Relaxed structures: H2CdO2

In H2CdO2, one Cd atom in 6 was replaced by Mg, Cu or In. All runs used one cell of 30 atoms, in which the atoms and the lattice relaxed.

H2CdO2 (Cm), relaxed in PBEsol (VASP):
{"group": "Cm", "cell": {"a": 6.571, "b": 10.05, "c": 3.431, "beta": 119.97}, "sites": [["Cd", "4b", 0.0308, 0.1561, 0.0351], ["H", "2a", 0.2093, 0.5, 0.0684], ["H", "2a", 0.3045, 0, 0.8067], ["H", "4b", 0.0189, 0.367, 0.5345], ["O", "2a", 0.1324, 0, 0.6457], ["O", "2a", 0.2081, 0.5, 0.7811], ["O", "4b", 0.4167, 0.2148, 0.4244]]}

Mg substituting for Cd in H2CdO2 (Cm), 1 in 6, relaxed in PBEsol (VASP):
30
Lattice="-1.5393 4.969 -2.9122 -1.5733 -5.0005 -2.9479 -8.161 -0.0174 2.8952" pbc="T T T"
O -4.57 -0.035 -4.824
H -9.205 -0.018 -3.229
H -2.797 -0.028 -3.155
Cd -1.674 -3.443 -3.07
Cd -5.022 -1.561 -3.057
Cd -4.912 1.561 -2.985
Cd -1.616 3.421 -3.019
O -9.682 -0.039 -2.368
O -3.259 -0.021 -2.288
H -7.145 0.051 -2.33
O -6.308 0.039 -1.819
H -8.861 -1.466 -1.73
H -5.735 -3.669 -1.587
H -2.438 -1.333 -1.578
H -2.46 1.305 -1.567
O -8.412 -2.321 -1.458
H -8.851 1.271 -1.538
H -5.826 3.592 -1.455
O -5.207 -2.867 -1.257
O -1.942 -2.15 -1.252
O -8.33 2.056 -1.187
O -1.998 2.131 -1.219
O -5.373 2.763 -1.134
Cd -6.668 -1.636 -0.137
H -4.517 0.024 -0.15
Mg -6.628 1.429 -0.145
H -8.795 0.006 0.478
H -2.289 0.072 0.524
O -5.077 0.133 0.649
O -7.906 0.008 0.887

Cu substituting for Cd in H2CdO2 (Cm), 1 in 6, spin-polarized, relaxed in PBEsol (VASP) (doubtful: the result may have an error that comes from the set-up or the analysis):
30
Lattice="-1.6691 5.0398 -3.0103 -1.5088 -4.9212 -2.8939 -8.1383 0.0985 2.8131" pbc="T T T"
O -4.649 0.107 -4.851
H -9.273 0.189 -3.463
H -2.841 0.057 -3.186
Cd -1.651 -3.364 -3.095
Cd -4.994 1.698 -3.084
Cd -1.786 3.466 -3.054
Cd -5.003 -1.457 -3.008
O -9.769 0.164 -2.609
O -3.32 0.056 -2.329
H -7.182 0.258 -2.233
H -8.862 -1.227 -1.906
O -6.321 0.284 -1.76
H -9.059 1.479 -1.805
O -8.381 -2.049 -1.587
H -2.435 -1.245 -1.604
H -2.536 1.341 -1.585
H -5.83 3.687 -1.555
H -5.671 -3.609 -1.513
O -8.584 2.277 -1.416
O -1.936 -2.062 -1.287
O -2.057 2.165 -1.25
O -5.186 -2.766 -1.223
O -5.383 2.831 -1.166
Cu -6.692 1.695 -0.28
Cd -6.615 -1.432 -0.143
H -4.461 0.024 -0.103
H -8.689 0.41 0.182
H -2.346 -0.003 0.608
O -7.843 0.353 0.673
O -4.804 -0.131 0.802

In substituting for Cd in H2CdO2 (Cm), 1 in 6, relaxed in PBEsol (VASP):
30
Lattice="-1.5478 5.0265 -2.9835 -1.5869 -5.0502 -3.0028 -8.3091 -0.0266 3.0058" pbc="T T T"
O -4.623 -0.036 -4.896
H -9.382 -0.038 -3.221
Cd -1.727 -3.486 -3.072
Cd -4.997 -1.574 -3.093
H -2.819 -0.007 -3.15
Cd -4.945 1.579 -3.09
Cd -1.68 3.458 -3.058
O -9.856 -0.057 -2.357
H -7.229 0.036 -2.395
O -3.331 -0.001 -2.309
O -6.399 0.029 -1.866
H -9.073 -1.449 -1.708
H -5.753 -3.685 -1.595
H -2.471 -1.332 -1.585
H -9.05 1.253 -1.56
H -2.481 1.328 -1.567
H -5.874 3.651 -1.497
O -8.614 -2.306 -1.413
O -5.273 -2.865 -1.259
O -1.969 -2.15 -1.272
O -8.554 2.075 -1.223
O -1.99 2.148 -1.244
O -5.394 2.829 -1.183
H -4.567 0.012 -0.161
Cd -6.793 -1.705 -0.14
In -6.745 1.467 -0.144
H -8.905 -0.018 0.558
H -2.325 0.021 0.576
O -5.126 0.12 0.644
O -8.006 -0.032 0.958
